Relaxed structures: LiAgO

One point defect at a time was put into LiAgO: O vacancy (next to 2 Ag and 2 Li); Li-on-Ag antisite; Li vacancy. The perfect cell has 24 atoms. Its lattice was held, and the atoms relaxed.

LiAgO (P-42m), relaxed in PBE:
{"group": "P-42m", "cell": {"a": 4.479, "c": 8.972}, "sites": [["Ag", "4n", 0.2622, 0.2622, 0.1435], ["Li", "4n", 0.2323, 0.2323, 0.6153], ["O", "1a", 0, 0, 0], ["O", "1c", 0, 0, 0.5], ["O", "2h", 0.5, 0.5, 0.3036]]}

A neutral O vacancy (next to 2 Ag and 2 Li) in LiAgO (P-42m), 24-atom cell, relaxed in PBE:
23
Lattice="-4.4795 4.4795 0 -4.4795 -4.4795 0 4.4795 0 8.9719" pbc="T T T"
O 0 0 0.038
Ag -3.327 -1.152 1.176
Ag -5.632 1.152 1.176
Ag -1.185 1.185 1.316
Ag -3.295 3.295 1.316
O -2.24 -2.24 2.617
O -2.24 2.24 2.782
Li -3.454 -3.454 3.348
Li -1.025 -1.025 3.348
Li -5.516 -1.037 3.512
Li -3.443 1.037 3.512
O 0 0 4.463
O -4.479 0 4.581
Li 1.038 -1.038 5.521
Li -1.038 1.038 5.521
Li -0.979 -3.5 5.705
Li -3.5 -0.979 5.705
O -2.24 2.24 6.249
Ag -1.319 -1.319 7.666
Ag -3.309 1.171 7.696
Ag 1.319 1.319 7.666
Ag -1.171 3.309 7.696
O 0 0 8.805

A neutral Li-on-Ag antisite in LiAgO (P-42m), 24-atom cell, relaxed in PBE:
24
Lattice="-4.4795 4.4795 0 -4.4795 -4.4795 0 4.4795 0 8.9719" pbc="T T T"
O -0.012 -0.012 0.036
Ag -3.345 -1.163 1.142
Ag -5.643 1.134 1.142
Ag -1.194 1.152 1.339
Ag -3.328 3.285 1.339
O -2.213 -2.213 2.57
O -2.261 2.218 2.784
Li -3.401 -3.401 3.377
Li -1.035 -1.035 3.409
Li -5.513 -1.034 3.467
Li -3.479 1.001 3.497
O 0.031 0.031 4.433
O -4.505 -0.026 4.579
Li 1.097 -1.037 5.434
Li -1.037 1.097 5.434
Li -1.043 -3.393 5.631
Li -3.393 -1.043 5.631
O -2.282 2.197 6.262
O -2.098 -2.098 6.472
Ag -3.326 1.154 7.716
Ag 1.2 1.2 7.707
Ag -1.195 3.284 7.695
Li -1.207 -1.207 7.8
O -0.093 -0.093 8.767

A neutral Li vacancy in LiAgO (P-42m), 24-atom cell, spin-polarized, relaxed in PBE:
23
Lattice="-4.4795 4.4795 0 -4.4795 -4.4795 0 4.4795 0 8.9719" pbc="T T T"
O -4.47 4.47 0.004
Ag -3.494 -0.986 1.228
Ag -1.157 1.157 1.313
Ag -5.84 1.361 1.363
Ag -3.332 3.332 1.359
O -2.518 -1.962 2.695
O -2.226 2.226 2.732
Li -5.486 -1.008 3.336
Li -3.472 1.007 3.336
Li -2.944 -3.487 3.803
Li -0.993 -1.535 3.803
O -5.195 0.716 3.855
O 0.152 -0.152 4.441
Li -0.922 0.922 5.407
Li 1.188 -1.188 5.458
Li -0.9 -3.579 5.629
O -2.11 2.11 6.251
O -2.061 -2.419 6.371
Ag -1.169 -1.172 7.71
Ag -3.239 1.106 7.687
Ag 1.172 1.169 7.71
Ag -1.106 3.239 7.687
O -0.194 0.194 8.966
